Relaxed structures: As5P3

A uniaxial stress strained As5P3 along [11-20]. Positive strain is tensile. The atoms and the rest of the lattice relaxed, so that the only stress is the imposed one.

As5P3 (P3m1), relaxed in vdW-DF-cx (SIESTA) (doubtful: it relaxed to a cell whose proportions differ from the given one's by over 8%):
{"group": "P3m1", "cell": {"a": 7.046, "c": 4.168}, "sites": [["As", "1b", "1/3", "2/3", 0.8176], ["As", "1c", "2/3", "1/3", 0.1642], ["As", "3d", 0.1637, 0.3275, 0.1635], ["P", "3d", 0.3328, 0.1664, 0.8426]]}

As5P3 (P3m1), +1% uniaxial strain along [11-20], relaxed in r2SCAN+D3(BJ) (our DFT code):
{"group": "Cm", "cell": {"a": 12.006, "b": 7.018, "c": 4.429, "beta": 90.17}, "sites": [["As", "2a", 0.1643, 0, 0.8524], ["As", "2a", 0.1662, 0.5, 0.852], ["As", "2a", 0.3339, 0, 0.1683], ["As", "4b", 0.4173, 0.2534, 0.8527], ["P", "2a", 0.3341, 0.5, 0.1408], ["P", "4b", 0.0835, 0.2491, 0.1406]]}

As5P3 (P3m1), +1% uniaxial strain along [11-20], relaxed in rVV10 (our DFT code):
{"group": "Cm", "cell": {"a": 12.296, "b": 7.188, "c": 4.399, "beta": 90.15}, "sites": [["As", "2a", 0.164, 0, 0.849], ["As", "2a", 0.1663, 0.5, 0.8476], ["As", "2a", 0.3338, 0, 0.1737], ["As", "4b", 0.4175, 0.254, 0.8493], ["P", "2a", 0.3339, 0.5, 0.1439], ["P", "4b", 0.0835, 0.2492, 0.1436]]}

As5P3 (P3m1), +1% uniaxial strain along [11-20], relaxed in HSE06+D3(BJ) (our DFT code):
{"group": "Cm", "cell": {"a": 11.843, "b": 6.923, "c": 4.101, "beta": 90.11}, "sites": [["As", "2a", 0.1639, 0, 0.8398], ["As", "2a", 0.1662, 0.5, 0.8396], ["As", "2a", 0.3339, 0, 0.1815], ["As", "4b", 0.4176, 0.2541, 0.8399], ["P", "2a", 0.3338, 0.5, 0.1533], ["P", "4b", 0.0835, 0.2493, 0.153]]}

As5P3 (P3m1), +1% uniaxial strain along [11-20], relaxed in vdW-DF-cx (SIESTA):
{"group": "Cm", "cell": {"a": 12.173, "b": 7.116, "c": 4.163, "beta": 90.1}, "sites": [["As", "2a", 0.1635, 0, 0.8365], ["As", "2a", 0.1663, 0.5, 0.836], ["As", "2a", 0.3337, 0, 0.1822], ["As", "4b", 0.4178, 0.2545, 0.8369], ["P", "2a", 0.3338, 0.5, 0.1572], ["P", "4b", 0.0835, 0.2495, 0.1572]]}

As5P3 (P3m1), +2% uniaxial strain along [11-20], relaxed in r2SCAN+D3(BJ) (our DFT code):
{"group": "Cm", "cell": {"a": 11.976, "b": 7.087, "c": 4.415, "beta": 90.3}, "sites": [["As", "2a", 0.164, 0, 0.8522], ["As", "2a", 0.1658, 0.5, 0.8519], ["As", "2a", 0.3343, 0, 0.168], ["As", "4b", 0.417, 0.2537, 0.8528], ["P", "2a", 0.3342, 0.5, 0.1411], ["P", "4b", 0.0838, 0.2489, 0.1406]]}

As5P3 (P3m1), +2% uniaxial strain along [11-20], relaxed in rVV10 (our DFT code):
{"group": "Cm", "cell": {"a": 12.263, "b": 7.259, "c": 4.386, "beta": 90.32}, "sites": [["As", "2a", 0.1636, 0, 0.8488], ["As", "2a", 0.1658, 0.5, 0.8476], ["As", "2a", 0.3344, 0, 0.1735], ["As", "4b", 0.4172, 0.2543, 0.8494], ["P", "2a", 0.3342, 0.5, 0.1441], ["P", "4b", 0.0838, 0.249, 0.1436]]}

As5P3 (P3m1), +2% uniaxial strain along [11-20], relaxed in HSE06+D3(BJ) (our DFT code):
{"group": "Cm", "cell": {"a": 11.815, "b": 6.992, "c": 4.1, "beta": 90.22}, "sites": [["As", "2a", 0.1637, 0, 0.84], ["As", "2a", 0.1658, 0.5, 0.8399], ["As", "2a", 0.3344, 0, 0.1808], ["As", "4b", 0.4172, 0.2544, 0.8404], ["P", "2a", 0.334, 0.5, 0.1532], ["P", "4b", 0.0838, 0.2492, 0.1527]]}

As5P3 (P3m1), +2% uniaxial strain along [11-20], relaxed in vdW-DF-cx (SIESTA):
{"group": "Cm", "cell": {"a": 12.139, "b": 7.186, "c": 4.161, "beta": 90.25}, "sites": [["As", "2a", 0.1633, 0, 0.8367], ["As", "2a", 0.1657, 0.5, 0.8361], ["As", "2a", 0.3344, 0, 0.1817], ["As", "4b", 0.4174, 0.2549, 0.8374], ["P", "2a", 0.3339, 0.5, 0.1572], ["P", "4b", 0.084, 0.2492, 0.1567]]}

As5P3 (P3m1), +3% uniaxial strain along [11-20], relaxed in r2SCAN+D3(BJ) (our DFT code):
{"group": "Cm", "cell": {"a": 11.944, "b": 7.156, "c": 4.401, "beta": 90.42}, "sites": [["As", "2a", 0.1637, 0, 0.8521], ["As", "2a", 0.1654, 0.5, 0.8518], ["As", "2a", 0.3348, 0, 0.1678], ["As", "4b", 0.4167, 0.254, 0.8528], ["P", "2a", 0.3344, 0.5, 0.1413], ["P", "4b", 0.0841, 0.2488, 0.1407]]}

As5P3 (P3m1), +3% uniaxial strain along [11-20], relaxed in rVV10 (our DFT code):
{"group": "Cm", "cell": {"a": 12.227, "b": 7.33, "c": 4.374, "beta": 90.44}, "sites": [["As", "2a", 0.1634, 0, 0.8487], ["As", "2a", 0.1654, 0.5, 0.8476], ["As", "2a", 0.3348, 0, 0.1732], ["As", "4b", 0.4169, 0.2546, 0.8495], ["P", "2a", 0.3343, 0.5, 0.1443], ["P", "4b", 0.0842, 0.2489, 0.1436]]}

As5P3 (P3m1), +3% uniaxial strain along [11-20], relaxed in HSE06+D3(BJ) (our DFT code):
{"group": "Cm", "cell": {"a": 11.785, "b": 7.061, "c": 4.093, "beta": 90.37}, "sites": [["As", "2a", 0.1634, 0, 0.8401], ["As", "2a", 0.1654, 0.5, 0.84], ["As", "2a", 0.3349, 0, 0.1804], ["As", "4b", 0.4169, 0.2547, 0.8408], ["P", "2a", 0.3342, 0.5, 0.1531], ["P", "4b", 0.0842, 0.249, 0.1524]]}

As5P3 (P3m1), +3% uniaxial strain along [11-20], relaxed in vdW-DF-cx (SIESTA):
{"group": "Cm", "cell": {"a": 12.102, "b": 7.257, "c": 4.156, "beta": 90.41}, "sites": [["As", "2a", 0.1629, 0, 0.8368], ["As", "2a", 0.1653, 0.5, 0.8362], ["As", "2a", 0.3348, 0, 0.1816], ["As", "4b", 0.4169, 0.255, 0.838], ["P", "2a", 0.3342, 0.5, 0.1568], ["P", "4b", 0.0844, 0.2491, 0.1562]]}

As5P3 (P3m1), +3% uniaxial strain along [11-20], other dimensions held, relaxed in r2SCAN+D3(BJ) (our DFT code):
{"group": "Cm", "cell": {"a": 12.034, "b": 7.156, "c": 4.442, "beta": 90.0}, "sites": [["As", "2a", 0.1659, 0.5, 0.1659], ["As", "2a", 0.334, 0, 0.8535], ["As", "2a", 0.3359, 0.5, 0.854], ["As", "4b", 0.0827, 0.2461, 0.8543], ["P", "2a", 0.166, 0, 0.1396], ["P", "4b", 0.4164, 0.2511, 0.1392]]}

As5P3 (P3m1), +3% uniaxial strain along [11-20], other dimensions held, relaxed in rVV10 (our DFT code):
{"group": "Cm", "cell": {"a": 12.326, "b": 7.33, "c": 4.412, "beta": 90.0}, "sites": [["As", "2a", 0.1659, 0.5, 0.1713], ["As", "2a", 0.3339, 0, 0.8492], ["As", "2a", 0.3362, 0.5, 0.8505], ["As", "4b", 0.0825, 0.2455, 0.8509], ["P", "2a", 0.1661, 0, 0.1427], ["P", "4b", 0.4164, 0.2511, 0.1422]]}

As5P3 (P3m1), +3% uniaxial strain along [11-20], other dimensions held, relaxed in HSE06+D3(BJ) (our DFT code):
{"group": "Cm", "cell": {"a": 11.873, "b": 7.061, "c": 4.104, "beta": 90.0}, "sites": [["As", "2a", 0.1658, 0.5, 0.1797], ["As", "2a", 0.334, 0, 0.8406], ["As", "2a", 0.3362, 0.5, 0.8413], ["As", "4b", 0.0826, 0.2455, 0.8415], ["P", "2a", 0.1662, 0, 0.152], ["P", "4b", 0.4163, 0.2509, 0.1516]]}

As5P3 (P3m1), +3% uniaxial strain along [11-20], other dimensions held, relaxed in vdW-DF-cx (SIESTA) (doubtful: it relaxed to a cell whose proportions differ from the given one's by over 8%):
{"group": "Cm", "cell": {"a": 12.203, "b": 7.257, "c": 4.159, "beta": 90.0}, "sites": [["As", "2a", 0.1658, 0.5, 0.1812], ["As", "2a", 0.3341, 0, 0.8367], ["As", "2a", 0.3365, 0.5, 0.8381], ["As", "4b", 0.0825, 0.2452, 0.8382], ["P", "2a", 0.1662, 0, 0.1559], ["P", "4b", 0.4163, 0.2507, 0.1558]]}
